Relaxed structures: Hf2ZrCN2

In Hf2ZrCN2, one N atom in 10 was replaced by H or O. All runs used one cell of 30 atoms, in which the atoms and the lattice relaxed.

Hf2ZrCN2 (C2/m), relaxed in r2SCAN:
{"group": "C2/m", "cell": {"a": 5.611, "b": 9.75, "c": 3.24, "beta": 125.24}, "sites": [["C", "2d", 0, 0.5, 0.5], ["Hf", "4g", 0, 0.3364, 0], ["N", "4h", 0, 0.1701, 0.5], ["Zr", "2a", 0, 0, 0]]}

Hf2ZrCN2 (C2/m), relaxed in r2SCAN+rVV10:
{"group": "C2/m", "cell": {"a": 5.6, "b": 9.728, "c": 3.233, "beta": 125.24}, "sites": [["C", "2d", 0, 0.5, 0.5], ["Hf", "4g", 0, 0.3362, 0], ["N", "4h", 0, 0.1701, 0.5], ["Zr", "2a", 0, 0, 0]]}

Hf2ZrCN2 (C2/m), relaxed in HSE06:
{"group": "C2/m", "cell": {"a": 5.599, "b": 9.728, "c": 3.235, "beta": 125.26}, "sites": [["C", "2d", 0, 0.5, 0.5], ["Hf", "4g", 0, 0.3363, 0], ["N", "4h", 0, 0.1693, 0.5], ["Zr", "2a", 0, 0, 0]]}

Hf2ZrCN2 (C2/m), relaxed in HSE12s:
{"group": "C2/m", "cell": {"a": 5.593, "b": 9.717, "c": 3.231, "beta": 125.26}, "sites": [["C", "2d", 0, 0.5, 0.5], ["Hf", "4g", 0, 0.3362, 0], ["N", "4h", 0, 0.1692, 0.5], ["Zr", "2a", 0, 0, 0]]}

H substituting for N in Hf2ZrCN2 (C2/m), 1 in 10, relaxed in r2SCAN:
30
Lattice="4.8668 2.2931 -4.874 4.8668 2.2931 4.874 6.4873 -4.5827 0" pbc="T T T"
Zr 4.909 2.285 -4.833
Hf 6.488 0.001 -3.303
Hf 9.734 0.01 -3.281
N 9.732 -2.29 -3.204
N 6.476 2.297 -3.215
N 4.872 0.007 -1.655
N 8.105 -0.004 -1.655
N 11.344 -0.007 -1.667
Hf 8.113 -2.285 -1.605
Hf 8.111 2.211 -1.609
Hf 4.864 2.287 -1.605
C 3.249 -2.285 -0.007
C 6.49 -2.296 -0.004
C 9.732 -2.29 0.012
Zr 3.222 -0.003 0.006
Zr 6.488 0.001 0.026
Zr 9.755 0.006 0.006
Zr 12.934 0.011 0.041
C 6.487 2.299 -0.004
C 9.728 2.288 -0.007
Hf 8.056 -2.278 1.566
Hf 4.92 2.281 1.566
Hf 8.109 2.286 1.593
N 4.869 -0.006 1.65
N 8.107 0.009 1.65
N 11.367 -0.001 1.659
N 6.499 2.303 3.207
H 9.732 -2.29 3.259
Hf 6.488 0.001 3.274
Hf 9.733 0.085 3.265

H substituting for N in Hf2ZrCN2 (C2/m), 1 in 10, relaxed in PBEsol:
30
Lattice="4.8365 2.2794 -4.8393 4.8365 2.2794 4.8393 6.4467 -4.5545 0" pbc="T T T"
Zr 4.883 2.272 -4.795
Hf 6.448 0.002 -3.27
Hf 9.674 0.01 -3.251
N 9.671 -2.276 -3.195
N 6.438 2.286 -3.198
Hf 8.062 -2.27 -1.601
N 4.84 0.005 -1.637
N 8.055 -0.002 -1.637
N 11.28 -0.005 -1.647
Hf 8.059 2.193 -1.604
Hf 4.834 2.273 -1.601
C 6.448 -2.284 -0.005
C 9.671 -2.276 0.014
Zr 3.205 -0.002 0.006
Zr 6.448 0.002 0.025
Zr 9.691 0.005 0.006
Zr 12.849 0.011 0.044
C 6.448 2.288 -0.005
C 9.665 2.277 -0.009
Hf 8.007 -2.264 1.558
N 4.838 -0.002 1.637
N 8.058 0.005 1.637
N 11.294 -0.003 1.641
Hf 4.889 2.267 1.558
Hf 8.059 2.273 1.588
H 9.671 -2.276 3.237
Hf 6.448 0.002 3.244
Hf 9.673 0.09 3.235
N 6.452 2.288 3.192
C 8.067 0.005 4.83

H substituting for N in Hf2ZrCN2 (C2/m), 1 in 10, relaxed in r2SCAN+rVV10:
30
Lattice="4.856 2.2882 -4.8627 4.856 2.2882 4.8627 6.473 -4.5731 0" pbc="T T T"
Zr 4.897 2.281 -4.823
Hf 6.474 0.001 -3.292
Hf 9.713 0.01 -3.272
N 9.711 -2.285 -3.197
N 6.462 2.291 -3.208
N 4.861 0.006 -1.651
N 8.087 -0.004 -1.651
N 11.319 -0.006 -1.663
Hf 8.095 -2.281 -1.603
Hf 8.093 2.21 -1.606
Hf 4.853 2.283 -1.603
C 3.242 -2.28 -0.007
C 6.475 -2.291 -0.004
C 9.711 -2.285 0.012
Zr 3.216 -0.003 0.005
Zr 6.474 0.001 0.025
Zr 9.732 0.006 0.005
Zr 12.907 0.01 0.039
C 6.472 2.294 -0.004
C 9.706 2.283 -0.007
Hf 8.04 -2.274 1.565
N 4.859 -0.006 1.646
N 8.089 0.009 1.646
Hf 4.908 2.277 1.565
Hf 8.091 2.281 1.591
N 11.342 0 1.655
N 6.485 2.297 3.2
H 9.711 -2.285 3.251
Hf 6.474 0.001 3.264
Hf 9.711 0.081 3.256

H substituting for N in Hf2ZrCN2 (C2/m), 1 in 10, relaxed in HSE06:
30
Lattice="4.8598 2.287 -4.8652 4.8598 2.287 4.8652 6.4781 -4.5705 0" pbc="T T T"
Zr 4.907 2.278 -4.82
Hf 6.479 0.001 -3.297
Hf 9.721 0.013 -3.273
N 9.718 -2.284 -3.206
N 6.471 2.294 -3.213
N 11.328 -0.007 -1.658
Hf 8.102 -2.276 -1.604
N 4.866 0.01 -1.645
N 8.092 -0.007 -1.645
Hf 8.099 2.205 -1.606
Hf 4.856 2.279 -1.604
C 3.245 -2.28 -0.008
C 6.478 -2.293 -0.006
C 9.718 -2.284 0.012
Zr 3.215 -0.006 0.003
Zr 6.479 0.001 0.025
Zr 9.744 0.009 0.003
Zr 12.911 0.011 0.046
C 6.48 2.295 -0.006
C 9.713 2.282 -0.008
Hf 8.042 -2.271 1.56
N 4.863 -0.004 1.639
N 8.095 0.007 1.639
Hf 4.917 2.274 1.56
Hf 8.097 2.277 1.592
N 11.347 -0.004 1.652
N 6.49 2.296 3.207
H 9.718 -2.284 3.268
Hf 6.479 0.001 3.267
Hf 9.719 0.085 3.259

H substituting for N in Hf2ZrCN2 (C2/m), 1 in 10, relaxed in HSE12s:
30
Lattice="4.8552 2.2846 -4.8595 4.8552 2.2846 4.8595 6.4723 -4.5665 0" pbc="T T T"
Zr 4.903 2.276 -4.813
Hf 6.473 0.001 -3.291
Hf 9.712 0.011 -3.269
N 9.709 -2.282 -3.203
N 6.464 2.29 -3.211
N 11.317 -0.006 -1.655
Hf 8.094 -2.276 -1.602
N 4.861 0.009 -1.642
N 8.085 -0.007 -1.642
Hf 8.091 2.202 -1.605
Hf 4.852 2.278 -1.602
C 3.241 -2.277 -0.007
C 6.472 -2.29 -0.006
C 9.709 -2.282 0.012
Zr 3.214 -0.006 0.004
Zr 6.473 0.001 0.024
Zr 9.732 0.008 0.004
Zr 12.898 0.01 0.046
C 6.474 2.292 -0.006
C 9.705 2.279 -0.007
Hf 8.034 -2.27 1.559
N 4.859 -0.005 1.637
N 8.087 0.008 1.637
N 11.337 -0.003 1.648
Hf 4.912 2.272 1.559
Hf 8.089 2.276 1.591
N 6.484 2.293 3.205
H 9.709 -2.282 3.263
Hf 6.473 0.001 3.262
Hf 9.71 0.084 3.254

O substituting for N in Hf2ZrCN2 (C2/m), 1 in 10, relaxed in r2SCAN:
30
Lattice="4.8613 2.2897 -4.8823 4.8613 2.2897 4.8823 6.4824 -4.5808 0" pbc="T T T"
Zr 4.902 2.286 -4.839
Hf 6.482 -0.001 -3.301
Hf 9.725 0.005 -3.29
N 9.723 -2.291 -3.229
N 6.484 2.305 -3.214
N 4.859 -0.006 -1.662
N 8.105 0.005 -1.662
N 11.359 -0.005 -1.666
Hf 8.104 -2.28 -1.603
Hf 8.093 2.215 -1.592
Hf 4.86 2.279 -1.603
C 6.477 -2.301 -0.004
C 9.723 -2.291 0.012
Zr 3.23 -0.003 0.01
Zr 6.482 -0.001 0.012
Zr 9.735 0.002 0.01
Zr 12.924 0.003 0.043
C 6.487 2.3 -0.004
C 9.714 2.293 -0.008
Hf 8.061 -2.281 1.551
Hf 4.903 2.28 1.551
Hf 8.1 2.284 1.593
N 4.853 0.009 1.671
N 8.111 -0.01 1.671
N 11.341 -0.016 1.669
O 9.723 -2.291 3.215
N 6.466 2.294 3.216
Hf 6.482 -0.001 3.287
Hf 9.732 0.074 3.29
C 8.112 -0.005 4.874

O substituting for N in Hf2ZrCN2 (C2/m), 1 in 10, relaxed in PBEsol:
30
Lattice="4.8307 2.2749 -4.8472 4.8307 2.2749 4.8472 6.4431 -4.5544 0" pbc="T T T"
Zr 4.866 2.272 -4.807
Hf 6.442 -0.002 -3.267
Hf 9.664 0.001 -3.258
N 9.663 -2.279 -3.21
N 6.442 2.287 -3.2
Hf 8.054 -2.269 -1.598
N 4.83 -0.007 -1.643
N 8.054 0.003 -1.643
N 11.287 -0.007 -1.646
Hf 8.044 2.206 -1.589
Hf 4.83 2.266 -1.598
C 6.438 -2.287 -0.004
C 9.663 -2.279 0.012
Zr 3.211 -0.002 0.008
Zr 6.442 -0.002 0.01
Zr 9.672 -0.001 0.008
Zr 12.848 -0.001 0.04
C 6.446 2.283 -0.004
C 9.655 2.277 -0.008
Hf 8.014 -2.27 1.551
N 11.272 -0.016 1.647
Hf 4.869 2.267 1.551
Hf 8.05 2.27 1.589
N 4.825 0.007 1.651
N 8.058 -0.01 1.651
O 9.663 -2.279 3.201
N 6.428 2.278 3.201
Hf 6.442 -0.002 3.255
Hf 9.671 0.065 3.258
C 8.059 -0.006 4.84

O substituting for N in Hf2ZrCN2 (C2/m), 1 in 10, relaxed in r2SCAN+rVV10:
30
Lattice="4.8502 2.2848 -4.8709 4.8502 2.2848 4.8709 6.4679 -4.5717 0" pbc="T T T"
Zr 4.889 2.281 -4.829
Hf 6.467 -0.001 -3.291
Hf 9.703 0.004 -3.28
N 9.701 -2.287 -3.221
N 6.469 2.299 -3.206
N 4.849 -0.006 -1.658
N 8.086 0.004 -1.658
N 11.333 -0.006 -1.662
Hf 8.085 -2.276 -1.601
Hf 8.075 2.212 -1.59
Hf 4.849 2.275 -1.601
C 6.462 -2.296 -0.004
C 9.701 -2.287 0.012
Zr 3.223 -0.003 0.009
Zr 6.467 -0.001 0.011
Zr 9.712 0.001 0.009
Zr 12.896 0.002 0.042
C 6.472 2.295 -0.004
C 9.692 2.288 -0.008
Hf 8.044 -2.278 1.55
Hf 4.89 2.276 1.55
Hf 8.082 2.279 1.591
N 4.842 0.009 1.667
N 8.092 -0.01 1.667
N 11.315 -0.016 1.665
O 9.701 -2.287 3.208
N 6.452 2.289 3.209
Hf 6.467 -0.001 3.277
Hf 9.71 0.071 3.281
C 8.093 -0.005 4.863

O substituting for N in Hf2ZrCN2 (C2/m), 1 in 10, relaxed in HSE06:
30
Lattice="4.8545 2.2836 -4.8722 4.8545 2.2836 4.8722 6.4732 -4.5682 0" pbc="T T T"
Zr 4.897 2.28 -4.827
Hf 6.473 0 -3.295
Hf 9.712 0.005 -3.284
N 9.71 -2.285 -3.231
N 6.476 2.298 -3.214
N 4.853 -0.005 -1.651
N 8.093 0.004 -1.651
N 11.343 -0.005 -1.654
Hf 8.092 -2.274 -1.599
Hf 8.082 2.211 -1.589
Hf 4.854 2.273 -1.599
C 6.467 -2.295 -0.005
C 9.71 -2.285 0.012
Zr 3.225 -0.004 0.01
Zr 6.473 0 0.012
Zr 9.721 0.003 0.01
Zr 12.904 0.003 0.046
C 6.479 2.294 -0.005
C 9.7 2.287 -0.008
Hf 8.051 -2.275 1.547
Hf 4.895 2.274 1.547
Hf 8.089 2.278 1.588
N 4.846 0.008 1.66
N 8.1 -0.009 1.66
N 11.325 -0.016 1.658
O 9.71 -2.285 3.215
N 6.457 2.288 3.218
Hf 6.473 0 3.28
Hf 9.718 0.072 3.283
C 8.101 -0.004 4.864

O substituting for N in Hf2ZrCN2 (C2/m), 1 in 10, relaxed in HSE12s:
30
Lattice="4.8489 2.2806 -4.8659 4.8489 2.2806 4.8659 6.466 -4.5628 0" pbc="T T T"
Zr 4.89 2.278 -4.822
Hf 6.466 -0.001 -3.289
Hf 9.7 0.004 -3.278
N 9.699 -2.282 -3.227
N 6.468 2.295 -3.211
N 11.33 -0.005 -1.652
Hf 8.083 -2.272 -1.597
N 4.847 -0.006 -1.648
N 8.084 0.005 -1.648
Hf 8.073 2.21 -1.589
Hf 4.848 2.271 -1.597
C 6.46 -2.291 -0.004
C 9.699 -2.282 0.013
Zr 3.222 -0.003 0.009
Zr 6.466 -0.001 0.012
Zr 9.709 0.002 0.009
Zr 12.89 0.002 0.044
C 6.471 2.29 -0.004
C 9.689 2.284 -0.008
Hf 8.042 -2.274 1.548
Hf 4.889 2.272 1.548
Hf 8.08 2.276 1.588
N 4.841 0.008 1.657
N 8.09 -0.009 1.657
N 11.312 -0.015 1.655
O 9.699 -2.282 3.211
N 6.45 2.284 3.214
Hf 6.466 -0.001 3.274
Hf 9.707 0.069 3.277
C 8.091 -0.005 4.858
